Relaxed structures: WS2

In a sheet of WS2, one W atom in 12 was replaced by V, Mo or In. All runs used one cell of 36 atoms, in which the atoms and the in-plane lattice relaxed.

V substituting for W in a sheet of WS2, 1 in 12, spin-polarized, relaxed in PBE:
36
Lattice="0 11.0453 0 -9.5655 -5.5226 0 0 0 16.1452" pbc="T T F"
S -9.532 -3.701 6.534
S -6.41 -3.701 6.534
S -7.971 -0.927 6.504
S -4.782 -0.923 6.503
S -1.589 -0.917 6.504
S -9.563 1.841 6.503
S -6.379 1.841 6.503
S -3.187 1.843 6.503
S -7.971 4.641 6.534
S -4.788 4.605 6.504
S -1.595 4.6 6.503
S -3.19 7.365 6.503
V -7.971 -4.602 8.073
W -6.375 -1.844 8.073
W -3.185 -1.839 8.073
W -7.971 0.916 8.073
W -4.783 0.92 8.073
W -1.592 0.924 8.073
W -9.561 3.682 8.073
W -6.381 3.682 8.073
W -3.192 3.684 8.073
W -0.002 3.678 8.073
W -4.785 6.447 8.073
W -1.594 6.443 8.073
S -9.532 -3.701 9.612
S -6.41 -3.701 9.612
S -7.971 -0.927 9.642
S -4.782 -0.923 9.643
S -1.589 -0.917 9.642
S -9.563 1.841 9.643
S -6.379 1.841 9.643
S -3.187 1.843 9.643
S -7.971 4.641 9.612
S -4.788 4.605 9.642
S -1.595 4.6 9.643
S -3.19 7.365 9.643

Mo substituting for W in a sheet of WS2, 1 in 12, relaxed in PBE:
36
Lattice="0 11.0412 0 -9.562 -5.5206 0 0 0 16.1452" pbc="T T F"
S -6.373 -3.679 6.503
S -7.968 -0.925 6.503
S -4.778 -0.92 6.502
S -1.589 -0.917 6.503
S -9.561 1.838 6.502
S -6.376 1.838 6.502
S -3.189 1.842 6.502
S -0.002 1.841 6.503
S -7.968 4.599 6.503
S -4.786 4.603 6.503
S -1.596 4.601 6.502
S -3.186 7.363 6.502
Mo -7.968 -4.601 8.073
W -6.371 -1.844 8.073
W -3.184 -1.838 8.073
W -7.968 0.916 8.073
W -4.781 0.92 8.073
W -1.592 0.925 8.073
W -9.557 3.679 8.073
W -6.38 3.679 8.073
W -3.191 3.683 8.073
W -0.004 3.677 8.073
W -4.782 6.446 8.073
W -1.594 6.441 8.073
S -6.373 -3.679 9.642
S -7.968 -0.925 9.643
S -4.778 -0.92 9.644
S -1.589 -0.917 9.643
S -9.561 1.838 9.644
S -6.376 1.838 9.644
S -3.189 1.842 9.644
S -0.002 1.841 9.642
S -7.968 4.599 9.642
S -4.786 4.603 9.643
S -1.596 4.601 9.644
S -3.186 7.363 9.644

In substituting for W in a sheet of WS2, 1 in 12, relaxed in PBE:
36
Lattice="0 11.2162 0 -9.7135 -5.6081 0 0 0 16.1452" pbc="T T F"
S -6.299 -3.637 6.488
S -8.095 -0.982 6.528
S -4.795 -0.901 6.503
S -1.578 -0.911 6.528
S -9.712 1.798 6.503
S -6.477 1.798 6.503
S -3.298 1.906 6.503
S -0.176 1.971 6.488
S -8.095 4.47 6.488
S -4.898 4.697 6.528
S -1.681 4.708 6.503
S -3.177 7.514 6.503
In -8.095 -4.673 8.073
W -6.387 -1.805 8.073
W -3.195 -1.844 8.073
W -8.095 0.885 8.073
W -4.857 0.935 8.073
W -1.719 0.979 8.073
W -6.464 3.63 8.073
W -3.281 3.764 8.073
W -0.088 3.804 8.073
W -1.619 6.543 8.073
W -4.756 6.587 8.073
W -0.012 9.238 8.073
S -8.095 -0.982 9.618
S -4.795 -0.901 9.642
S -1.578 -0.911 9.618
S -9.712 1.798 9.642
S -6.477 1.798 9.642
S -3.298 1.906 9.642
S -4.898 4.697 9.618
S -1.681 4.708 9.642
S -3.177 7.514 9.642
S -6.299 -3.637 9.658
S -0.176 1.971 9.658
S -8.095 4.47 9.658
